Relaxed structures: Cu3In2GaSe6

One point defect at a time was put into Cu3In2GaSe6: In-on-Cu antisite (site 2 of 2); In vacancy. The perfect cell has 24 atoms. Its lattice was held, and the atoms relaxed.

A neutral In-on-Cu antisite (site 2 of 2) in Cu3In2GaSe6 (P-4m2), 24-atom cell, spin-polarized, relaxed in PBEsol (VASP):
{"group": "I-42m", "cell": {"a": 5.718, "c": 34.15}, "sites": [["Cu", "2b", 0, 0, 0.5], ["Cu", "4e", 0, 0, 0.1777], ["Cu", "4e", 0, 0, 0.3274], ["Ga", "4d", 0, 0.5, 0.25], ["In", "2a", 0, 0, 0], ["In", "8h", 0, 0.5, 0.093], ["Se", "8i", 0.2231, 0.2231, 0.545], ["Se", "8i", 0.2437, 0.2437, 0.8602], ["Se", "8i", 0.2454, 0.2454, 0.7101]]}

A neutral In vacancy in Cu3In2GaSe6 (P-4m2), 24-atom cell, spin-polarized, relaxed in PBEsol (VASP):
23
Lattice="-4.0431 4.0431 0 -4.0431 -4.0431 0 4.0431 0 17.075" pbc="T T T"
Se -4.037 -2.022 1.164
Se -4.049 2.022 1.164
In -2.022 -2.022 2.845
In -2.022 2.022 2.837
Se -6.065 -0.001 4.535
Se -2.022 0.001 4.535
Cu -4.043 0 5.85
Cu 0 0 5.85
Se -4.044 -2.022 7.161
Se -4.042 2.022 7.161
Ga -2.022 -2.022 8.627
Ga -2.022 2.022 8.621
Se -2.022 0.005 10.071
Se 2.022 -0.005 10.071
Cu -4.043 0 11.435
Cu 0 0 11.435
Se -0.127 -2.022 12.644
Se 0.127 2.022 12.644
In -2.022 2.022 14.151
Se -2.022 -0.132 15.647
Se 2.022 0.132 15.647
Cu -4.043 0 16.862
Cu 0 0 16.862
